Relaxed structures: TaFeSb

Films of TaFeSb with (110) faces were cut to different thicknesses. Each has the bulk's composition, and bare surfaces. Indices refer to the conventional cell of the ordered crystal (F-43m). The in-plane lattice was held at the bulk's, and all atoms relaxed.

The (110) surface of TaFeSb (F-43m), 6.3 Å film, relaxed in r2SCAN (VASP) (doubtful):
9
Lattice="5.9167 0 0 0 4.1837 0 0 0 17.2096" pbc="T T F"
Sb 5.853 2.092 6.363
Fe 1.511 0 6.631
Ta 2.967 2.092 6.619
Ta 0.074 0 8.605
Sb 3.003 0 8.605
Fe 4.364 2.092 8.605
Fe 1.511 0 10.579
Ta 2.967 2.092 10.59
Sb 5.853 2.092 10.847

The (110) surface of TaFeSb (F-43m), 6.3 Å film, relaxed in PBE (VASP) (doubtful):
9
Lattice="5.9532 0 0 0 4.2096 0 0 0 17.2096" pbc="T T F"
Sb 5.886 2.105 6.341
Fe 1.521 0 6.622
Ta 2.98 2.105 6.605
Ta 0.075 0 8.605
Sb 3.029 0 8.605
Fe 4.398 2.105 8.605
Fe 1.521 0 10.587
Ta 2.98 2.105 10.604
Sb 5.886 2.105 10.869

The (110) surface of TaFeSb (F-43m), 10.5 Å film, relaxed in r2SCAN (VASP) (doubtful):
15
Lattice="5.9167 0 0 0 4.1837 0 0 0 21.4191" pbc="T T F"
Sb 5.838 2.092 6.346
Fe 1.518 0 6.653
Ta 2.962 2.092 6.652
Ta 0.047 0 8.554
Fe 4.402 2.092 8.597
Sb 2.99 0 8.66
Fe 1.484 0 10.71
Ta 2.947 2.092 10.71
Sb 5.91 2.092 10.71
Sb 2.99 0 12.759
Fe 4.402 2.092 12.822
Ta 0.047 0 12.865
Fe 1.518 0 14.766
Ta 2.962 2.092 14.767
Sb 5.838 2.092 15.073

The (110) surface of TaFeSb (F-43m), 10.5 Å film, relaxed in PBE (VASP) (doubtful):
15
Lattice="5.9532 0 0 0 4.2096 0 0 0 21.4191" pbc="T T F"
Sb 5.879 2.105 6.311
Fe 1.529 0 6.631
Ta 2.981 2.105 6.623
Ta 0.045 0 8.539
Fe 4.429 2.105 8.581
Sb 3.009 0 8.651
Fe 1.489 0 10.71
Ta 2.964 2.105 10.71
Sb 5.943 2.105 10.71
Sb 3.009 0 12.768
Fe 4.429 2.105 12.838
Ta 0.045 0 12.88
Fe 1.529 0 14.788
Ta 2.981 2.105 14.797
Sb 5.879 2.105 15.108

The (110) surface of TaFeSb (F-43m), 14.7 Å film, relaxed in r2SCAN (VASP) (doubtful):
21
Lattice="5.9167 0 0 0 4.1837 0 0 0 25.6287" pbc="T T F"
Sb 5.835 2.092 6.354
Fe 1.519 0 6.666
Ta 2.958 2.092 6.666
Ta 0.048 0 8.56
Fe 4.405 2.092 8.604
Sb 2.99 0 8.679
Fe 1.483 0 10.732
Ta 2.953 2.092 10.737
Sb 5.914 2.092 10.702
Sb 2.96 0 12.814
Ta 5.915 0 12.814
Fe 4.435 2.092 12.814
Fe 1.483 0 14.896
Ta 2.953 2.092 14.891
Sb 5.914 2.092 14.927
Sb 2.99 0 16.949
Fe 4.405 2.092 17.024
Ta 0.048 0 17.068
Fe 1.519 0 18.962
Ta 2.958 2.092 18.963
Sb 5.835 2.092 19.275

The (110) surface of TaFeSb (F-43m), 14.7 Å film, relaxed in PBE (VASP) (doubtful):
21
Lattice="5.9532 0 0 0 4.2096 0 0 0 25.6287" pbc="T T F"
Sb 5.88 2.105 6.309
Fe 1.531 0 6.633
Ta 2.981 2.105 6.622
Ta 0.045 0 8.533
Fe 4.432 2.105 8.577
Sb 3.009 0 8.659
Fe 1.489 0 10.721
Ta 2.969 2.105 10.725
Sb 5.948 2.105 10.688
Sb 2.976 0 12.814
Ta 5.949 0 12.814
Fe 4.459 2.105 12.814
Fe 1.489 0 14.908
Ta 2.969 2.105 14.903
Sb 5.948 2.105 14.941
Sb 3.009 0 16.97
Ta 0.045 0 17.096
Fe 4.432 2.105 17.052
Fe 1.531 0 18.995
Ta 2.981 2.105 19.007
Sb 5.88 2.105 19.319

The (110) surface of TaFeSb (F-43m), 18.9 Å film, relaxed in r2SCAN (VASP) (doubtful):
27
Lattice="5.9167 0 0 0 4.1837 0 0 0 29.8383" pbc="T T F"
Sb 5.824 2.092 6.365
Fe 1.519 0 6.68
Ta 2.95 2.092 6.684
Ta 0.05 0 8.571
Fe 4.407 2.092 8.614
Sb 2.992 0 8.694
Fe 1.485 0 10.746
Sb 5.915 2.092 10.71
Ta 2.954 2.092 10.752
Ta 0.001 0 12.82
Sb 2.961 0 12.834
Fe 4.438 2.092 12.822
Fe 1.483 0 14.919
Sb 0.002 2.092 14.919
Ta 2.962 2.092 14.919
Ta 0.001 0 17.018
Sb 2.961 0 17.005
Fe 4.438 2.092 17.017
Fe 1.485 0 19.092
Ta 2.954 2.092 19.087
Sb 5.915 2.092 19.128
Sb 2.992 0 21.144
Fe 4.407 2.092 21.224
Ta 0.05 0 21.268
Fe 1.519 0 23.158
Ta 2.95 2.092 23.154
Sb 5.824 2.092 23.473

The (110) surface of TaFeSb (F-43m), 18.9 Å film, relaxed in PBE (VASP) (doubtful):
27
Lattice="5.9532 0 0 0 4.2096 0 0 0 29.8383" pbc="T T F"
Sb 5.882 2.105 6.308
Fe 1.531 0 6.633
Ta 2.983 2.105 6.623
Ta 0.046 0 8.532
Fe 4.432 2.105 8.576
Sb 3.009 0 8.66
Fe 1.488 0 10.723
Ta 2.969 2.105 10.727
Sb 5.947 2.105 10.685
Sb 2.976 0 12.822
Ta 5.95 0 12.808
Fe 4.461 2.105 12.81
Fe 1.487 0 14.919
Ta 2.976 2.105 14.919
Sb 5.952 2.105 14.919
Sb 2.976 0 17.016
Ta 5.95 0 17.03
Fe 4.461 2.105 17.028
Fe 1.488 0 19.115
Ta 2.969 2.105 19.111
Sb 5.947 2.105 19.153
Sb 3.009 0 21.178
Ta 0.046 0 21.306
Fe 4.432 2.105 21.262
Fe 1.531 0 23.205
Ta 2.983 2.105 23.215
Sb 5.882 2.105 23.53
